Relaxed structures: AgCuPdSn

Hydrostatic pressure was applied to AgCuPdSn. The atoms and the lattice relaxed at each pressure.

AgCuPdSn (R3m), unstable to distortion according to a learned potential, relaxed in r2SCAN (our DFT code):
{"group": "R3m", "cell": {"a": 4.51, "c": 22.22}, "sites": [["Ag", "3a", 0, 0, 0.2587], ["Ag", "3a", 0, 0, 0.8756], ["Cu", "3a", 0, 0, 0.3764], ["Cu", "3a", 0, 0, 0.6193], ["Pd", "3a", 0, 0, 0.1307], ["Pd", "3a", 0, 0, 0.7378], ["Sn", "3a", 0, 0, 0.0079], ["Sn", "3a", 0, 0, 0.4936]]}

AgCuPdSn (R3m), at 3 GPa, relaxed in r2SCAN (our DFT code):
{"group": "R3m", "cell": {"a": 4.476, "c": 22.034}, "sites": [["Ag", "3a", 0, 0, 0.1245], ["Ag", "3a", 0, 0, 0.7413], ["Cu", "3a", 0, 0, 0.3805], ["Cu", "3a", 0, 0, 0.6236], ["Pd", "3a", 0, 0, 0.2617], ["Pd", "3a", 0, 0, 0.8696], ["Sn", "3a", 0, 0, 0.5061], ["Sn", "3a", 0, 0, 0.9927]]}

AgCuPdSn (R3m), at 3 GPa, relaxed in PBEsol (VASP):
{"group": "R3m", "cell": {"a": 4.445, "c": 21.872}, "sites": [["Ag", "3a", 0, 0, 0.2582], ["Ag", "3a", 0, 0, 0.8753], ["Cu", "3a", 0, 0, 0.3762], ["Cu", "3a", 0, 0, 0.6197], ["Pd", "3a", 0, 0, 0.1303], ["Pd", "3a", 0, 0, 0.7392], ["Sn", "3a", 0, 0, 0.0069], ["Sn", "3a", 0, 0, 0.4941]]}

AgCuPdSn (R3m), at 6 GPa, relaxed in r2SCAN (our DFT code):
{"group": "R3m", "cell": {"a": 4.447, "c": 21.871}, "sites": [["Ag", "3a", 0, 0, 0.1245], ["Ag", "3a", 0, 0, 0.7414], ["Cu", "3a", 0, 0, 0.3804], ["Cu", "3a", 0, 0, 0.6236], ["Pd", "3a", 0, 0, 0.2614], ["Pd", "3a", 0, 0, 0.8697], ["Sn", "3a", 0, 0, 0.5059], ["Sn", "3a", 0, 0, 0.9931]]}

AgCuPdSn (R3m), at 6 GPa, relaxed in PBEsol (VASP):
{"group": "R3m", "cell": {"a": 4.417, "c": 21.722}, "sites": [["Ag", "3a", 0, 0, 0.1247], ["Ag", "3a", 0, 0, 0.7418], ["Cu", "3a", 0, 0, 0.3802], ["Cu", "3a", 0, 0, 0.6237], ["Pd", "3a", 0, 0, 0.2606], ["Pd", "3a", 0, 0, 0.8699], ["Sn", "3a", 0, 0, 0.5057], ["Sn", "3a", 0, 0, 0.9935]]}

AgCuPdSn (R3m), at 9 GPa, relaxed in r2SCAN (our DFT code):
{"group": "R3m", "cell": {"a": 4.42, "c": 21.726}, "sites": [["Ag", "3a", 0, 0, 0.2586], ["Ag", "3a", 0, 0, 0.8754], ["Cu", "3a", 0, 0, 0.3764], ["Cu", "3a", 0, 0, 0.6197], ["Pd", "3a", 0, 0, 0.1301], ["Pd", "3a", 0, 0, 0.7389], ["Sn", "3a", 0, 0, 0.0066], ["Sn", "3a", 0, 0, 0.4943]]}

AgCuPdSn (R3m), at 9 GPa, relaxed in PBEsol (VASP):
{"group": "R3m", "cell": {"a": 4.392, "c": 21.587}, "sites": [["Ag", "3a", 0, 0, 0.2582], ["Ag", "3a", 0, 0, 0.8753], ["Cu", "3a", 0, 0, 0.3763], ["Cu", "3a", 0, 0, 0.6198], ["Pd", "3a", 0, 0, 0.13], ["Pd", "3a", 0, 0, 0.7396], ["Sn", "3a", 0, 0, 0.0062], ["Sn", "3a", 0, 0, 0.4945]]}

AgCuPdSn (R3m), at 12 GPa, relaxed in r2SCAN (our DFT code):
{"group": "R3m", "cell": {"a": 4.396, "c": 21.597}, "sites": [["Ag", "3a", 0, 0, 0.1246], ["Ag", "3a", 0, 0, 0.7414], ["Cu", "3a", 0, 0, 0.3803], ["Cu", "3a", 0, 0, 0.6236], ["Pd", "3a", 0, 0, 0.2609], ["Pd", "3a", 0, 0, 0.87], ["Sn", "3a", 0, 0, 0.5055], ["Sn", "3a", 0, 0, 0.9937]]}

AgCuPdSn (R3m), at 12 GPa, relaxed in PBEsol (VASP):
{"group": "R3m", "cell": {"a": 4.369, "c": 21.465}, "sites": [["Ag", "3a", 0, 0, 0.2582], ["Ag", "3a", 0, 0, 0.8753], ["Cu", "3a", 0, 0, 0.3764], ["Cu", "3a", 0, 0, 0.6199], ["Pd", "3a", 0, 0, 0.1299], ["Pd", "3a", 0, 0, 0.7398], ["Sn", "3a", 0, 0, 0.006], ["Sn", "3a", 0, 0, 0.4947]]}
